Crystal record: Cd2Hg3ZnSe6 (Cm)

The starting structure is that of CdSe (P6_3mc), with 1/2 of the Cd replaced by Hg and 1/6 of the Cd replaced by Zn in one ordered arrangement.

How was it computed?
VASP relaxed the cell in r2SCAN, with PBE PAW potentials (Zn, Se, Cd, Hg), a 450 eV cutoff, Gaussian smearing of 0.02 eV. A copy was also relaxed with PBE (VASP) and the machine-learned potential PET-MAD-S 1.6.

Computing times, on virtual CPUs of a shared server
Method | k-points | One run
r2SCAN (VASP) | 6×4×6 | not given
r2SCAN (GPAW) | 6×4×6 | 37 min on 8 CPUs
PBE (VASP) | 6×4×6 | not given
PET-MAD-S 1.6 | n/a | under 1 s on 1 CPU
One run is the wall time to compute the 12-atom cell from scratch, at fixed geometry with those k-points, plus any analysis of its bands, orbitals and charges, which differs between methods.

Where are the atoms?
The crystal is monoclinic (Cm). Its primitive cell in POSCAR format:
Cd2Hg3ZnSe6
1.0
0 4.291 0
-0.0074 0 7.0423
11.1911 -2.1455 -0.0117
Zn Se Cd Hg
1 6 2 3
Direct
0.2216 0.0009 0.4432
0.4462 0.1183 0.8924
0.8868 0.621 0.7736
0.7696 0.1121 0.5392
0.2229 0.6506 0.4457
0.1186 0.1238 0.2373
0.5571 0.6241 0.1141
0.1141 0.502 0.2282
0.5595 0.001 0.119
0.4446 0.4974 0.8892
0.8844 0.002 0.7688
0.7747 0.4916 0.5493

Zn has 4 Se at 2.46 to 2.52 Å; Cd has 4 Se at 2.64 to 2.67 Å; Hg has 4 Se at 2.65 to 2.69 Å.

What does the calculation predict?
Formation energy (eV/atom): r2SCAN gives −0.497, PBE gives −0.411, PET-MAD-S 1.6 gives −0.517
Bulk modulus (GPa): PET-MAD-S 1.6 gives 49

What is known of its stability?
At 0 K, PET-MAD-S 1.6 finds no imaginary vibration in a supercell of 24 atoms.